Relaxed structures: Cu2O

Shear strain was applied to Cu2O between [001] and [110]. The strain is the decrease of the right angle between them, in hundredths of a radian. Only the atoms relaxed in the strained cells.

Cu2O (Pn-3m), +2.25% shear strain between [001] and [110], relaxed in PBE (VASP):
{"group": "C2/m", "cell": {"a": 6.094, "b": 6.093, "c": 4.309, "beta": 91.29}, "sites": [["Cu", "2a", 0, 0, 0], ["Cu", "2b", 0, 0.5, 0], ["Cu", "4f", 0.25, 0.25, 0.5], ["O", "4i", 0.2464, 0.5, 0.7499]]}

Cu2O (Pn-3m), +2.25% shear strain between [001] and [110], relaxed in revPBE (SIESTA):
{"group": "C2/m", "cell": {"a": 6.154, "b": 6.153, "c": 4.351, "beta": 91.29}, "sites": [["Cu", "2a", 0, 0, 0], ["Cu", "2b", 0, 0.5, 0], ["Cu", "4f", 0.25, 0.25, 0.5], ["O", "4i", 0.2462, 0.5, 0.7499]]}

Cu2O (Pn-3m), +4.5% shear strain between [001] and [110], relaxed in PBE (VASP):
{"group": "C2/m", "cell": {"a": 6.095, "b": 6.093, "c": 4.31, "beta": 92.58}, "sites": [["Cu", "2a", 0, 0, 0], ["Cu", "2b", 0, 0.5, 0], ["Cu", "4f", 0.25, 0.25, 0.5], ["O", "4i", 0.2428, 0.5, 0.7497]]}

Cu2O (Pn-3m), +4.5% shear strain between [001] and [110], relaxed in revPBE (SIESTA):
{"group": "C2/m", "cell": {"a": 6.155, "b": 6.153, "c": 4.352, "beta": 92.58}, "sites": [["Cu", "2a", 0, 0, 0], ["Cu", "2b", 0, 0.5, 0], ["Cu", "4f", 0.25, 0.25, 0.5], ["O", "4i", 0.2424, 0.5, 0.7496]]}

Cu2O (Pn-3m), +6.75% shear strain between [001] and [110], relaxed in PBE (VASP):
{"group": "C2/m", "cell": {"a": 6.097, "b": 6.093, "c": 4.311, "beta": 93.87}, "sites": [["Cu", "2a", 0, 0, 0], ["Cu", "2b", 0, 0.5, 0], ["Cu", "4f", 0.25, 0.25, 0.5], ["O", "4i", 0.2392, 0.5, 0.7492]]}

Cu2O (Pn-3m), +6.75% shear strain between [001] and [110], relaxed in PBEsol (GPAW):
{"group": "C2/m", "cell": {"a": 6.019, "b": 6.016, "c": 4.256, "beta": 93.87}, "sites": [["Cu", "2a", 0, 0, 0], ["Cu", "2b", 0, 0.5, 0], ["Cu", "4f", 0.25, 0.25, 0.5], ["O", "4i", 0.2387, 0.5, 0.7492]]}

Cu2O (Pn-3m), +6.75% shear strain between [001] and [110], relaxed in revPBE (SIESTA):
{"group": "C2/m", "cell": {"a": 6.157, "b": 6.153, "c": 4.353, "beta": 93.87}, "sites": [["Cu", "2a", 0, 0, 0], ["Cu", "2b", 0, 0.5, 0], ["Cu", "4f", 0.25, 0.25, 0.5], ["O", "4i", 0.2386, 0.5, 0.7491]]}
